SnPt2Se6 (R-3)

This crystal was derived from PtSe2 (P-3m1) by replacing 33.3% of the Pt by Sn in an ordered pattern.

How was it computed?
Structure relaxed by PBE+D3(BJ) in our DFT code. Also run on that structure: r2SCAN+rVV10 (VASP).

Computing times, on virtual CPUs of a shared Intel Xeon (Granite Rapids) server
Method | k-points | One run
PBE+D3(BJ) (our DFT code) | 6×6×6 | 2 min on 1 CPU
r2SCAN+rVV10 (VASP) | 6×6×6 | not given
HSE06 (our DFT code) | 4×4×4 | 3.5 min on 2 CPUs
One run is the wall time to compute the 9-atom cell from scratch, at fixed geometry with those k-points, plus any analysis of its bands, orbitals and charges, which differs between methods.

The density of states is a broadened average over interpolated bands, and can be 20% or more from the value at the Fermi level itself.

Where are the atoms?
{"space_group": "R-3 (No. 148, hexagonal axes)", "abc_angstrom": [6.588, 6.588, 15.497], "angles": [90, 90, 120], "sites": [["Se", "18f", 0.3587, 0.0051, 0.089], ["Sn", "3a", 0, 0, 0], ["Pt", "6c", 0, 0, 0.3353]]}

What does the calculation predict?
Formation energy (eV/atom): PBE+D3(BJ) gives −0.393
Volume per atom (Å³): PBE+D3(BJ) gives 21.57
Density of states within 0.4 eV of E_F (states/eV per atom): PBE+D3(BJ) gives 0.17, r2SCAN+rVV10 gives 0.13

It has no band gap in PBE+D3(BJ).